Relaxed structures: Ba2PtCuSb2

In Ba2PtCuSb2, a fraction x of the Cu atoms was replaced by Zn. Every composition used one cell of 12 atoms with 2 of these sites, and the atoms and the lattice relaxed.

Ba2PtCuSb2 (Amm2), relaxed in r2SCAN (our DFT code):
{"group": "Amm2", "cell": {"a": 9.837, "b": 4.568, "c": 7.92}, "sites": [["Ba", "4c", 0.2451, 0, 0], ["Cu", "2b", 0.5, 0, 0.6667], ["Pt", "2a", 0, 0, 0.3336], ["Sb", "2a", 0, 0, 0.6666], ["Sb", "2b", 0.5, 0, 0.333]]}

Ba2PtCuSb2 (Amm2), relaxed in PBEsol (our DFT code):
{"group": "Amm2", "cell": {"a": 9.649, "b": 4.523, "c": 7.852}, "sites": [["Ba", "4c", 0.2453, 0, 0], ["Cu", "2b", 0.5, 0, 0.6663], ["Pt", "2a", 0, 0, 0.3339], ["Sb", "2a", 0, 0, 0.6667], ["Sb", "2b", 0.5, 0, 0.3329]]}

Ba2PtCuSb2 (Amm2), relaxed in vdW-DF2 (VASP):
{"group": "Amm2", "cell": {"a": 9.97, "b": 4.76, "c": 8.264}, "sites": [["Ba", "4c", 0.245, 0, 0], ["Cu", "2b", 0.5, 0, 0.6662], ["Pt", "2a", 0, 0, 0.334], ["Sb", "2a", 0, 0, 0.6668], ["Sb", "2b", 0.5, 0, 0.3331]]}

Ba4Pt2ZnCuSb4 (Imm2), relaxed in PBEsol (our DFT code):
{"group": "Imm2", "cell": {"a": 4.575, "b": 19.155, "c": 7.915}, "sites": [["Ba", "4d", 0, 0.1332, 0.9938], ["Ba", "4d", 0, 0.3687, 0.0068], ["Cu", "2b", 0, 0.5, 0.329], ["Pt", "4d", 0, 0.2501, 0.6672], ["Sb", "2a", 0, 0, 0.6731], ["Sb", "2b", 0, 0.5, 0.6586], ["Sb", "4d", 0, 0.2457, 0.3336], ["Zn", "2a", 0, 0, 0.3365]]}

Ba2PtZnSb2 (Amm2), relaxed in r2SCAN (our DFT code):
{"group": "Amm2", "cell": {"a": 9.909, "b": 4.654, "c": 8.01}, "sites": [["Ba", "4c", 0.2241, 0, 0.9997], ["Pt", "2a", 0, 0, 0.6679], ["Sb", "2a", 0, 0, 0.3335], ["Sb", "2b", 0.5, 0, 0.6669], ["Zn", "2b", 0.5, 0, 0.3324]]}

Ba2PtZnSb2 (Amm2), relaxed in PBEsol (our DFT code):
{"group": "Amm2", "cell": {"a": 9.651, "b": 4.617, "c": 7.94}, "sites": [["Ba", "4c", 0.2267, 0, 0.9996], ["Pt", "2a", 0, 0, 0.6681], ["Sb", "2a", 0, 0, 0.3336], ["Sb", "2b", 0.5, 0, 0.6669], ["Zn", "2b", 0.5, 0, 0.3322]]}

Ba2PtZnSb2 (Amm2), relaxed in vdW-DF2 (VASP):
{"group": "Amm2", "cell": {"a": 9.904, "b": 4.936, "c": 8.403}, "sites": [["Ba", "4c", 0.2239, 0, 0.9989], ["Pt", "2a", 0, 0, 0.6698], ["Sb", "2a", 0, 0, 0.3343], ["Sb", "2b", 0.5, 0, 0.668], ["Zn", "2b", 0.5, 0, 0.3301]]}
